Relaxed structures: HfNbIn

In HfNbIn, every Hf atom was replaced by Sc, Ti or Zr. Each began in the structure of HfNbIn, and the atoms and the lattice relaxed within its symmetry.

HfNbIn (I4mm), relaxed in mBEEF (VASP):
{"group": "I4mm", "cell": {"a": 3.538, "c": 9.584}, "sites": [["Hf", "2a", 0, 0, 0.001], ["In", "2a", 0, 0, 0.322], ["Nb", "2a", 0, 0, 0.6576]]}

HfNbIn (I4mm), relaxed in r2SCAN+SOC (our DFT code):
{"group": "I4mm", "cell": {"a": 3.564, "c": 9.632}, "sites": [["Hf", "2a", 0, 0, 0.9993], ["In", "2a", 0, 0, 0.322], ["Nb", "2a", 0, 0, 0.6593]]}

HfNbIn (I4mm), relaxed in HSE03 (our DFT code):
{"group": "I4mm", "cell": {"a": 3.563, "c": 9.667}, "sites": [["Hf", "2a", 0, 0, 0.0003], ["In", "2a", 0, 0, 0.321], ["Nb", "2a", 0, 0, 0.6593]]}

HfNbIn (I4mm), relaxed in HSE06 (our DFT code):
{"group": "I4mm", "cell": {"a": 3.561, "c": 9.655}, "sites": [["Hf", "2a", 0, 0, 0.0002], ["In", "2a", 0, 0, 0.3208], ["Nb", "2a", 0, 0, 0.6596]]}

ScNbIn (I4mm), unstable to distortion according to a learned potential, relaxed in PBEsol (our DFT code):
{"group": "I4mm", "cell": {"a": 3.421, "c": 10.358}, "sites": [["In", "2a", 0, 0, 0.322], ["Nb", "2a", 0, 0, 0.661], ["Sc", "2a", 0, 0, 0.9976]]}

ScNbIn (I4mm), unstable to distortion according to a learned potential, relaxed in r2SCAN+SOC (our DFT code):
{"group": "I4mm", "cell": {"a": 3.42, "c": 10.68}, "sites": [["In", "2a", 0, 0, 0.3222], ["Nb", "2a", 0, 0, 0.6616], ["Sc", "2a", 0, 0, 0.9968]]}

ScNbIn (I4mm), unstable to distortion according to a learned potential, relaxed in HSE03 (our DFT code):
{"group": "I4mm", "cell": {"a": 3.411, "c": 10.734}, "sites": [["In", "2a", 0, 0, 0.3212], ["Nb", "2a", 0, 0, 0.6614], ["Sc", "2a", 0, 0, 0.998]]}

ScNbIn (I4mm), unstable to distortion according to a learned potential, relaxed in HSE06 (our DFT code):
{"group": "I4mm", "cell": {"a": 3.409, "c": 10.716}, "sites": [["In", "2a", 0, 0, 0.3212], ["Nb", "2a", 0, 0, 0.6614], ["Sc", "2a", 0, 0, 0.9979]]}

TiNbIn (I4mm), unstable to distortion according to a learned potential, relaxed in PBEsol (our DFT code):
{"group": "I4mm", "cell": {"a": 3.413, "c": 9.435}, "sites": [["In", "2a", 0, 0, 0.3277], ["Nb", "2a", 0, 0, 0.6499], ["Ti", "2a", 0, 0, 0.003]]}

TiNbIn (I4mm), unstable to distortion according to a learned potential, relaxed in mBEEF (VASP):
{"group": "I4mm", "cell": {"a": 3.42, "c": 9.504}, "sites": [["In", "2a", 0, 0, 0.3274], ["Nb", "2a", 0, 0, 0.6497], ["Ti", "2a", 0, 0, 0.0035]]}

TiNbIn (I4mm), unstable to distortion according to a learned potential, relaxed in r2SCAN+SOC (our DFT code):
{"group": "I4mm", "cell": {"a": 3.437, "c": 9.539}, "sites": [["In", "2a", 0, 0, 0.3277], ["Nb", "2a", 0, 0, 0.6502], ["Ti", "2a", 0, 0, 0.0027]]}

TiNbIn (I4mm), unstable to distortion according to a learned potential, relaxed in HSE03 (our DFT code):
{"group": "I4mm", "cell": {"a": 3.426, "c": 9.563}, "sites": [["In", "2a", 0, 0, 0.3274], ["Nb", "2a", 0, 0, 0.649], ["Ti", "2a", 0, 0, 0.0042]]}

TiNbIn (I4mm), unstable to distortion according to a learned potential, relaxed in HSE06 (our DFT code):
{"group": "I4mm", "cell": {"a": 3.424, "c": 9.547}, "sites": [["In", "2a", 0, 0, 0.3273], ["Nb", "2a", 0, 0, 0.6491], ["Ti", "2a", 0, 0, 0.0041]]}

ZrNbIn (I4mm), relaxed in PBEsol (our DFT code):
{"group": "I4mm", "cell": {"a": 3.598, "c": 9.335}, "sites": [["In", "2a", 0, 0, 0.3221], ["Nb", "2a", 0, 0, 0.662], ["Zr", "2a", 0, 0, 0.9965]]}

ZrNbIn (I4mm), relaxed in mBEEF (VASP):
{"group": "I4mm", "cell": {"a": 3.585, "c": 9.585}, "sites": [["In", "2a", 0, 0, 0.3206], ["Nb", "2a", 0, 0, 0.6608], ["Zr", "2a", 0, 0, 0.9993]]}

ZrNbIn (I4mm), relaxed in r2SCAN+SOC (our DFT code):
{"group": "I4mm", "cell": {"a": 3.599, "c": 9.651}, "sites": [["In", "2a", 0, 0, 0.3211], ["Nb", "2a", 0, 0, 0.6613], ["Zr", "2a", 0, 0, 0.9982]]}

ZrNbIn (I4mm), relaxed in HSE03 (our DFT code):
{"group": "I4mm", "cell": {"a": 3.586, "c": 9.677}, "sites": [["In", "2a", 0, 0, 0.3207], ["Nb", "2a", 0, 0, 0.6604], ["Zr", "2a", 0, 0, 0.9995]]}

ZrNbIn (I4mm), relaxed in HSE06 (our DFT code):
{"group": "I4mm", "cell": {"a": 3.583, "c": 9.669}, "sites": [["In", "2a", 0, 0, 0.3205], ["Nb", "2a", 0, 0, 0.6607], ["Zr", "2a", 0, 0, 0.9994]]}

TiNbIn (I4mm), held on the lattice of HfNbIn, relaxed in r2SCAN (our DFT code):
{"group": "I4mm", "cell": {"a": 3.565, "c": 9.642}, "sites": [["In", "2a", 0, 0, 0.3264], ["Nb", "2a", 0, 0, 0.6496], ["Ti", "2a", 0, 0, 0.0046]]}

TiNbIn (I4mm), held on the lattice of HfNbIn, relaxed in PBEsol (our DFT code):
{"group": "I4mm", "cell": {"a": 3.545, "c": 9.507}, "sites": [["In", "2a", 0, 0, 0.3262], ["Nb", "2a", 0, 0, 0.6497], ["Ti", "2a", 0, 0, 0.0047]]}

TiNbIn (I4mm), held on the lattice of HfNbIn, relaxed in mBEEF (VASP):
{"group": "I4mm", "cell": {"a": 3.538, "c": 9.585}, "sites": [["In", "2a", 0, 0, 0.3255], ["Nb", "2a", 0, 0, 0.6498], ["Ti", "2a", 0, 0, 0.0053]]}

TiNbIn (I4mm), held on the lattice of HfNbIn, relaxed in r2SCAN+SOC (our DFT code):
{"group": "I4mm", "cell": {"a": 3.564, "c": 9.632}, "sites": [["In", "2a", 0, 0, 0.3264], ["Nb", "2a", 0, 0, 0.6499], ["Ti", "2a", 0, 0, 0.0043]]}

TiNbIn (I4mm), held on the lattice of HfNbIn, relaxed in HSE03 (our DFT code):
{"group": "I4mm", "cell": {"a": 3.563, "c": 9.667}, "sites": [["In", "2a", 0, 0, 0.3258], ["Nb", "2a", 0, 0, 0.6482], ["Ti", "2a", 0, 0, 0.0066]]}

TiNbIn (I4mm), held on the lattice of HfNbIn, relaxed in HSE06 (our DFT code):
{"group": "I4mm", "cell": {"a": 3.561, "c": 9.655}, "sites": [["In", "2a", 0, 0, 0.3257], ["Nb", "2a", 0, 0, 0.6483], ["Ti", "2a", 0, 0, 0.0066]]}
